InMgSb (R3m)

InMgSb was modelled from InSnSb (R3m) by replacing Sn by Mg.

How was it computed?
Structure relaxed by r2SCAN in the program VASP. Relaxed separately: PBEsol (VASP), the machine-learned potential PET-OMAD-S and SOGGA (VASP).

Computing times, on virtual CPUs of a shared Intel Xeon server
Method | k-points | One run
r2SCAN (VASP) | 10×10×10 | 4.3 min on 2 CPUs
PBEsol (VASP) | 10×10×10 | 3.7 min on 1 CPU
SOGGA (VASP) | 10×10×10 | 3.5 min on 1 CPU
HSE06 (VASP) | 8×8×8 | 29 min on 16 CPUs
PET-OMAD-S | n/a | under 1 s on 1 CPU
One run is the wall time to compute the 6-atom cell from scratch, at fixed geometry with those k-points, plus any analysis of its bands, orbitals and charges, which differs between methods. HSE06 (VASP) takes its exact exchange from every second k-point along each axis.

The cell's proportions changed by 23% as it relaxed. SOGGA is a GGA for solids, which keeps the gradient expansion to second order. The density of states is a broadened average over interpolated bands, and can be 20% or more from the value at the Fermi level itself.

What does the calculation predict?
Property | r2SCAN | PBEsol | PET-OMAD-S | SOGGA
Formation energy (eV/atom) | −0.144 | −0.088 | −0.109 | −0.059
Volume per atom (Å³) | 27.63 | 26.91 | 26.83 | 26.48
Bulk modulus (GPa) | n/a | n/a | 38 | n/a
Density of states at E_F (states/eV per atom) | 0.31 | 0.34 | n/a | 0.34

It has no band gap in r2SCAN. It has none in HSE06 either.

What is known of its stability?
At 0 K, PET-OMAD-S finds a vibration that is very soft or unstable.

Where are the atoms?
The crystal is trigonal (R3m). Its primitive cell in JSON:
{"lattice_angstrom": [[-2.2239, 3.8518, 0.0], [2.2239, 3.8518, 0.0], [-2.2239, -1.2839, -9.6755]], "species": ["In", "In", "Mg", "Mg", "Sb", "Sb"], "fractional": [[0.0026, 0.9948, 0.9922], [0.8321, 0.3358, 0.5037], [0.7259, 0.5482, 0.8223], [0.2329, 0.5342, 0.3012], [0.6162, 0.7675, 0.1513], [0.4414, 0.1173, 0.6759]]}